Relaxed structures: ZrTiN2

In ZrTiN2, one Zr atom in 9 was replaced by Nb, Hf or W. All runs used one cell of 36 atoms, in which the atoms and the lattice relaxed.

ZrTiN2 (P3m1), relaxed in PBEsol (Quantum ESPRESSO):
{"group": "P3m1", "cell": {"a": 3.045, "c": 5.256}, "sites": [["N", "1b", "1/3", "2/3", 0.2369], ["N", "1b", "1/3", "2/3", 0.7631], ["Ti", "1a", 0, 0, 0.0001], ["Zr", "1c", "2/3", "1/3", 0.5]]}

Nb substituting for Zr in ZrTiN2 (P3m1), 1 in 9, relaxed in PBEsol (Quantum ESPRESSO):
{"group": "R3m", "cell": {"a": 9.105, "c": 15.753}, "sites": [["N", "9b", 0.2171, 0.1086, 0.9687], ["N", "9b", 0.2175, 0.1087, 0.1423], ["N", "9b", 0.222, 0.444, 0.9676], ["N", "9b", 0.2221, 0.4441, 0.4767], ["N", "9b", 0.2221, 0.4443, 0.3012], ["N", "9b", 0.2222, 0.1111, 0.4767], ["Nb", "3a", 0, 0, 0.0556], ["Ti", "9b", 0.1109, 0.5554, 0.2222], ["Ti", "9b", 0.1109, 0.2218, 0.8887], ["Ti", "9b", 0.1109, 0.5555, 0.8891], ["Zr", "3a", 0, 0, 0.389], ["Zr", "3a", 0, 0, 0.7221], ["Zr", "18c", 0.0005, 0.332, 0.0556]]}

Hf substituting for Zr in ZrTiN2 (P3m1), 1 in 9, relaxed in PBEsol (Quantum ESPRESSO):
{"group": "R3m", "cell": {"a": 9.13, "c": 15.755}, "sites": [["Hf", "3a", 0, 0, 0.0555], ["N", "9b", 0.2201, 0.1101, 0.9683], ["N", "9b", 0.2202, 0.1101, 0.1427], ["N", "9b", 0.2221, 0.111, 0.4766], ["N", "9b", 0.2221, 0.4443, 0.4767], ["N", "9b", 0.2222, 0.4443, 0.3013], ["N", "9b", 0.2222, 0.1111, 0.301], ["Ti", "9b", 0.1109, 0.5554, 0.2223], ["Ti", "9b", 0.111, 0.5555, 0.5555], ["Ti", "9b", 0.1111, 0.2222, 0.2222], ["Zr", "3a", 0, 0, 0.3888], ["Zr", "3a", 0, 0, 0.7224], ["Zr", "18c", 0.0001, 0.3333, 0.0556]]}

W substituting for Zr in ZrTiN2 (P3m1), 1 in 9, relaxed in PBEsol (Quantum ESPRESSO):
{"group": "R3m", "cell": {"a": 9.081, "c": 15.782}, "sites": [["N", "9b", 0.2123, 0.1061, 0.9692], ["N", "9b", 0.213, 0.1065, 0.1418], ["N", "9b", 0.2216, 0.4431, 0.4766], ["N", "9b", 0.2216, 0.4432, 0.9676], ["N", "9b", 0.2221, 0.4441, 0.3013], ["N", "9b", 0.2221, 0.1111, 0.4769], ["Ti", "9b", 0.1108, 0.5554, 0.8899], ["Ti", "9b", 0.1109, 0.2217, 0.8881], ["Ti", "9b", 0.111, 0.5555, 0.2221], ["W", "3a", 0, 0, 0.0558], ["Zr", "3a", 0, 0, 0.3887], ["Zr", "3a", 0, 0, 0.7222], ["Zr", "18c", 0.001, 0.331, 0.0555]]}
